Relaxed structures: WTiO4

Biaxial strain was applied to WTiO4 in the (001) plane. Positive strain is tensile. Indices refer to the conventional cell of the ordered crystal (C2/m). The atoms and the rest of the lattice relaxed, so that the only stress is the imposed one.

WTiO4 (C2/m), -0.5% biaxial strain in the (001) plane, relaxed in PBE (VASP):
{"group": "C2/m", "cell": {"a": 9.878, "b": 3.802, "c": 7.961, "beta": 109.29}, "sites": [["O", "4i", 0.0832, 0, 0.169], ["O", "4i", 0.1141, 0, 0.6954], ["O", "4i", 0.1611, 0.5, 0.46], ["O", "4i", 0.1617, 0.5, 0.9622], ["Ti", "4i", 0.1273, 0, 0.9463], ["W", "4i", 0.097, 0, 0.4344]]}

WTiO4 (C2/m), -1% biaxial strain in the (001) plane, relaxed in PBE (VASP):
{"group": "C2/m", "cell": {"a": 9.829, "b": 3.783, "c": 7.968, "beta": 108.96}, "sites": [["O", "4i", 0.0835, 0, 0.1689], ["O", "4i", 0.1151, 0, 0.6945], ["O", "4i", 0.1612, 0.5, 0.9615], ["O", "4i", 0.1615, 0.5, 0.4599], ["Ti", "4i", 0.1265, 0, 0.9438], ["W", "4i", 0.0969, 0, 0.4335]]}

WTiO4 (C2/m), -1.5% biaxial strain in the (001) plane, relaxed in PBE (VASP):
{"group": "C2/m", "cell": {"a": 9.779, "b": 3.764, "c": 7.974, "beta": 108.62}, "sites": [["O", "4i", 0.0839, 0, 0.1688], ["O", "4i", 0.1161, 0, 0.6936], ["O", "4i", 0.1607, 0.5, 0.9611], ["O", "4i", 0.1618, 0.5, 0.4598], ["Ti", "4i", 0.1258, 0, 0.9412], ["W", "4i", 0.0969, 0, 0.4326]]}

WTiO4 (C2/m), -1.5% biaxial strain in the (001) plane, other dimensions held, relaxed in PBE (VASP):
{"group": "C2/m", "cell": {"a": 9.786, "b": 3.764, "c": 7.942, "beta": 109.34}, "sites": [["O", "4i", 0.0848, 0, 0.17], ["O", "4i", 0.1173, 0, 0.6952], ["O", "4i", 0.1601, 0.5, 0.961], ["O", "4i", 0.1618, 0.5, 0.4606], ["Ti", "4i", 0.1259, 0, 0.9426], ["W", "4i", 0.0969, 0, 0.4333]]}
